Computed properties of Sn2Ge6Se6TeS (Imm2)

This crystal was modelled from SnGe3Se3Te (Amm2; itself made from GeSe by substitution) by replacing 50% of the Te by S in an ordered pattern.

How was it computed?
VASP relaxed the cell in HSE06, with PBE PAW potentials (S, Ge_d, Se, Sn_d, Te_GW), a 500 eV cutoff, Gaussian smearing of 0.02 eV, 25% exact exchange screened at 0.2 1/Å, and energies, forces and stresses corrected to twice the k-points along each axis by r2SCAN's change. A copy was also relaxed with r2SCAN (VASP).

Computing times, on virtual CPUs of a shared Intel Xeon server
Method | k-points | One run
HSE06 (VASP) | 2×2×2 | 6.9 min on 16 CPUs
r2SCAN (VASP) | 4×4×4 | 3.3 min on 8 CPUs
LAK (VASP) | 4×4×4 | 6.4 min on 2 CPUs
B3LYP (VASP) | 2×2×2 | 5.3 min on 16 CPUs
One run is the wall time to compute the 16-atom cell from scratch, at fixed geometry with those k-points, plus any analysis of its bands, orbitals and charges, which differs between methods. Semilocal runs correct the energies, forces and stresses of HSE06 (VASP) for a coarse k-mesh, and a single run's time leaves them out.

A machine-learned potential finds that this structure, once disturbed, distorts and gains at least 16 meV per atom. Spin-orbit coupling is left out of the properties listed below, though the crystal holds Te. The formation energy's elemental references include the S8 molecule. The HSE06 k-mesh is coarse, which can put its gap about 0.05 eV off.

Where are the atoms?
The crystal is orthorhombic (Imm2). Its primitive cell in extended XYZ format, in Å:
16
Lattice="0 0 -8.1338 -4.664 -6.6968 0 -2.4685 6.6917 -4.0669" pbc="T T T"
Ge -1.422 3.403 -8.163
Ge -1.422 3.403 -4.038
Ge -3.684 0.154 -8.163
Ge -3.684 0.154 -4.038
Ge -2.599 -3.162 -2.033
Ge -4.769 3.321 -10.167
Se -3.54 4.829 -8.132
Se -3.54 4.829 -4.069
Se -2.343 1.632 -6.1
Se -2.376 1.655 -2.033
Se -5.757 1.646 -8.132
Se -5.757 1.646 -4.069
Sn -0.056 0.039 -6.1
Sn -0.079 0.055 -2.033
S -4.572 -1.789 -2.033
Te -4.601 -1.768 -6.1

What is known of its stability?
The polar vibrations of monochalcogenides of Ge, Sn or Pb are sensitive to the pseudopotential, the basis and, with a narrow gap or none, the k-mesh. Under one functional, two programs can differ on them by tens of cm⁻¹, and even on whether the cell is stable, so a difference between methods needn't come from the functional. At 0 K, PBEsol in the program GPAW finds it unstable, with imaginary vibration at the zone centre (down to 93i cm⁻¹).

What does the calculation predict?
Property | HSE06 | r2SCAN
Band gap (eV) | 0.55 | 0.49
Formation energy (eV/atom) | −0.181 | −0.183
Volume per atom (Å³) | 24.27 | 24.45
Harmonic-mean electron mass (m_e) | n/a | 0.261

BEEF-vdW in the program VASP disagrees on the harmonic-mean electron mass, giving 0.891 m_e. PBEsol in the program GPAW disagrees on the band gap, giving 0.00 eV.